Hexagonal Ba2Sr2Mn3F14 from first principles

The starting structure is that of Sr4Zn3F14 (P-62m), with Zn replaced by Mn, and the Sr on one of its sites replaced by Ba.

Method
VASP relaxed the atoms and the lattice in PBE+U, with PBE PAW potentials (F, Mn_pv, Sr_sv, Ba_sv_GW), a 520 eV cutoff, Gaussian smearing of 0.05 eV, U = 3.9 eV on Mn d and 4×4×3 k-points along the computed cell's own vectors. r2SCAN was run once at that geometry, with no U, from the same starting spins. The spins are collinear and spin–orbit coupling is left out, so no moment has an orbital part. An atom's moment is the part within a sphere round it, so the atoms' moments needn't add up to the cell's. In a test, such moments on V to Ni lay typically 0.2 to 0.4 μB from measured ordered moments. In a test, a search of spin orders like the one below ended with antiparallel spins for three in four known antiferromagnets, and with parallel ones for seven in eight ferromagnets.

Computing times, on virtual CPUs of a shared server
Method | k-points | Work | Runs | Total CPU time
PBE+U (VASP) | 4×4×3 | 1 cell of 21 atoms, relaxed | 5 | 2.8 h
r2SCAN (VASP) | 4×4×3 | 1 cell of 21 atoms, fixed geometry | 1 | 83 min
A total includes any relaxation, mostly from another method's geometry, and further runs for band edges, spin states, other properties or references, whose cells and meshes can differ.

The PBE+U formation energy is against the pure elements, each relaxed by the same method but with no U on Mn. It includes the fitted corrections of Wang et al. (2021) that the Materials Project uses: −0.462 eV for each F and −1.668 eV for each Mn. In a test on known compounds, such values lay typically 0.05 eV per atom from measured enthalpies, and over 0.18 in one case of ten. It doesn't show whether the crystal is stable against other compounds.

Results
Net spin moment of the 21-atom cell: PBE+U gives 5.00 μB, r2SCAN gives 5.00 μB
Formation energy: PBE+U gives −3.647 eV/atom
Volume: PBE+U gives 15.53 Å³ per atom

In PBE+U the state given has antiparallel spins that don't cancel, and a gap at the computed k-points. Its spins started with sizes of 5 μB on Mn. The crystal was first relaxed from a start with parallel spins, and one other pattern of signs was then tried at that geometry. That lay 7 meV per atom of Mn below the first state, so it was relaxed in its turn and is the one given. The first had parallel spins, with a net moment of 15.00 μB for this cell. So small a difference leaves the true order open. The relaxation kept the symmetry of the atoms and their starting spins. Any distortions of under 0.02 Å were then averaged out.

Structure
The crystal is hexagonal (P-62m). Its 21-atom cell in JSON:
{"lattice_angstrom": [[6.9994, 0.0, 0.0], [-3.4997, 6.0616, 0.0], [0.0, 0.0, 7.6878]], "species": ["F", "F", "F", "F", "F", "F", "F", "F", "F", "F", "F", "F", "F", "F", "Mn", "Mn", "Mn", "Sr", "Sr", "Ba", "Ba"], "fractional": [[0.2454, 0.0, 0.0], [0.0, 0.6064, 0.7284], [0.3936, 0.3936, 0.7284], [0.6667, 0.3333, 0.0], [0.3333, 0.6667, 0.0], [0.6064, 0.0, 0.7284], [0.7546, 0.7546, 0.0], [0.7176, 0.7176, 0.5], [0.0, 0.2824, 0.5], [0.2824, 0.0, 0.5], [0.6064, 0.0, 0.2716], [0.0, 0.6064, 0.2716], [0.3936, 0.3936, 0.2716], [0.0, 0.2454, 0.0], [0.5613, 0.0, 0.0], [0.4387, 0.4387, 0.0], [0.0, 0.5613, 0.0], [0.3333, 0.6667, 0.5], [0.6667, 0.3333, 0.5], [0.0, 0.0, 0.2672], [0.0, 0.0, 0.7328]]}

Spin moments in μB, in the same order of atoms:
PBE+U: 0.02 −0.02 0.02 0.02 0.02 0.02 0.02 0.00 0.00 0.00 0.02 −0.02 0.02 0.00 4.67 4.67 −4.66 0.00 0.00 0.00 0.00
r2SCAN: 0.03 −0.03 0.03 0.03 0.03 0.03 0.03 0.00 0.00 0.00 0.03 −0.03 0.03 −0.01 4.61 4.61 −4.60 0.00 0.00 0.00 0.00